Relaxed structures: Na2Ag3Cl5

Biaxial strain was applied to Na2Ag3Cl5 in the (100) plane. Positive strain is tensile. Indices refer to the conventional cell of the ordered crystal (C2/m). On the cubic axes of the simpler crystal in which Na and Ag aren't told apart, (100) is of the type {211}. The atoms and the rest of the lattice relaxed, so that the only stress is the imposed one.

Na2Ag3Cl5 (C2/m), -1% biaxial strain in the (100) plane, relaxed in PBEsol:
{"group": "C2/m", "cell": {"a": 13.027, "b": 3.886, "c": 9.314, "beta": 118.73}, "sites": [["Ag", "2b", 0, 0.5, 0], ["Ag", "4i", 0.1949, 0.5, 0.7977], ["Cl", "2d", 0, 0.5, 0.5], ["Cl", "4i", 0.103, 0, 0.9071], ["Cl", "4i", 0.2017, 0.5, 0.2936], ["Na", "4i", 0.0991, 0, 0.3951]]}

Na2Ag3Cl5 (C2/m), -2% biaxial strain in the (100) plane, relaxed in PBEsol:
{"group": "C2/m", "cell": {"a": 13.157, "b": 3.847, "c": 9.22, "beta": 118.44}, "sites": [["Ag", "2b", 0, 0.5, 0], ["Ag", "4i", 0.1952, 0.5, 0.7976], ["Cl", "2d", 0, 0.5, 0.5], ["Cl", "4i", 0.1023, 0, 0.9064], ["Cl", "4i", 0.2019, 0.5, 0.294], ["Na", "4i", 0.0994, 0, 0.3957]]}

Na2Ag3Cl5 (C2/m), -3% biaxial strain in the (100) plane, relaxed in PBEsol:
{"group": "C2/m", "cell": {"a": 13.29, "b": 3.808, "c": 9.126, "beta": 118.19}, "sites": [["Ag", "2b", 0, 0.5, 0], ["Ag", "4i", 0.1954, 0.5, 0.7976], ["Cl", "2d", 0, 0.5, 0.5], ["Cl", "4i", 0.1017, 0, 0.9057], ["Cl", "4i", 0.2021, 0.5, 0.2942], ["Na", "4i", 0.0996, 0, 0.3963]]}

Na2Ag3Cl5 (C2/m), -3% biaxial strain in the (100) plane, other dimensions held, relaxed in PBEsol:
{"group": "C2/m", "cell": {"a": 12.811, "b": 3.808, "c": 9.126, "beta": 118.28}, "sites": [["Ag", "2b", 0, 0.5, 0], ["Ag", "4i", 0.1954, 0.5, 0.7961], ["Cl", "2d", 0, 0.5, 0.5], ["Cl", "4i", 0.1026, 0, 0.9062], ["Cl", "4i", 0.2016, 0.5, 0.297], ["Na", "4i", 0.0987, 0, 0.3955]]}
